Trigonal AuScTe2 from first principles

AuScTe2 was modelled from AuAlTe2 (P-3m1; itself made from NiTe by substitution) by replacing Al by Sc.

We optimised the atoms and lattice with plane-wave r2SCAN in VASP, keeping the symmetry. We then ran the hybrid HSE06 (VASP) on the result. For comparison we relaxed it with PBEsol (Quantum ESPRESSO) and the machine-learned potential PET-OMat-S.

Computing times, on virtual CPUs of a shared Intel Xeon server
Method | k-points | One run
r2SCAN (VASP) | 11×11×5 | not given
r2SCAN (GPAW) | 11×11×5 | 1.7 min on 8 CPUs
PBEsol (Quantum ESPRESSO) | 11×11×5 | not given
r2SCAN+rVV10 (VASP) | 11×11×5 | not given
HSE06 (VASP) | 6×6×3 | not given
PET-OMat-S | n/a | under 1 s on 1 CPU
One run is the wall time to compute the 4-atom cell from scratch, at fixed geometry with those k-points, plus any analysis of its bands, orbitals and charges, which differs between methods.

A machine-learned potential finds that this structure, once disturbed, distorts and gains at least 74 meV per atom. Spin-orbit coupling is left out of the properties listed below, though the crystal holds Te.

Property | Method and value
Band gap (eV) | r2SCAN gives 0.03, HSE06 gives 0.38, PBEsol gives 0.00
Formation energy (eV/atom) | r2SCAN gives −0.779, PBEsol gives −0.667, PET-OMat-S gives −0.684
Volume per atom (Å³) | r2SCAN gives 25.99, PBEsol gives 24.81, PET-OMat-S gives 26.12

At 0 K, PET-OMat-S finds almost no stiffness against one strain.

data_AuScTe2
_symmetry_space_group_name_H-M 'P-3m1'
_symmetry_Int_Tables_number 164
_cell_length_a 4.248
_cell_length_b 4.248
_cell_length_c 6.651
_cell_angle_alpha 90
_cell_angle_beta 90
_cell_angle_gamma 120
loop_
_atom_site_label
_atom_site_fract_x
_atom_site_fract_y
_atom_site_fract_z
Sc1 0 0 0
Te1 0.3333 0.6667 0.249
Au1 0 0 0.5